Computed properties of NaTaSe3 (R3c)

NaTaSe3 was derived from LiTaO3 (R3c) by replacing Li by Na, then replacing O by Se.

We optimised the atoms and lattice with plane-wave PBEsol in VASP, keeping the symmetry. We then ran the hybrid HSE06 (VASP) and MS2 (GPAW) on the result. For comparison we relaxed it with the machine-learned potential MACE-MPA-0+D3(BJ).

Computing times, on virtual CPUs of a shared Intel Xeon server
Method | k-points | One run
PBEsol (VASP) | 5×5×5 | not given
MS2 (GPAW) | 5×5×5 | 16 min on 6 CPUs
HSE06 (VASP) | 3×3×3 | not given
MACE-MPA-0+D3(BJ) | n/a | under 1 s on 1 CPU
One run is the wall time to compute the 10-atom cell from scratch, at fixed geometry with those k-points, plus any analysis of its bands, orbitals and charges, which differs between methods.

A machine-learned potential finds that this structure, once disturbed, distorts and gains at least 37 meV per atom.

The crystal is trigonal (R3c). Its primitive cell in POSCAR format:
NaTaSe3
1.0
3.4788 2.0085 5.6777
-3.4788 2.0085 5.6777
0 -4.0169 5.6777
Na Se Ta
2 6 2
Direct
0.2666 0.2666 0.2666
0.7666 0.7666 0.7666
0.8396 0.6436 0.2353
0.3396 0.7353 0.1436
0.7353 0.1436 0.3396
0.1436 0.3396 0.7353
0.2353 0.8396 0.6436
0.6436 0.2353 0.8396
0.0031 0.0031 0.0031
0.5031 0.5031 0.5031

Na has 6 Se at 2.83 to 3.17 Å; Ta has 6 Se at 2.45 to 2.67 Å.

Property | Method and value
Band gap (eV) | PBEsol gives 0.60, HSE06 gives 1.09, MS2 gives 0.73
Formation energy (eV/atom) | PBEsol gives −0.698, MACE-MPA-0+D3(BJ) gives −0.727
Volume per atom (Å³) | PBEsol gives 23.80, MACE-MPA-0+D3(BJ) gives 23.63
Highest TO phonon at Γ (cm⁻¹) | PBEsol gives 277, MACE-MPA-0+D3(BJ) gives 265

In PBEsol the gap is direct; the valence edge is mainly Se p; the conduction edge is mainly Ta d and Se p.

At 0 K, PBEsol finds it unstable against strain.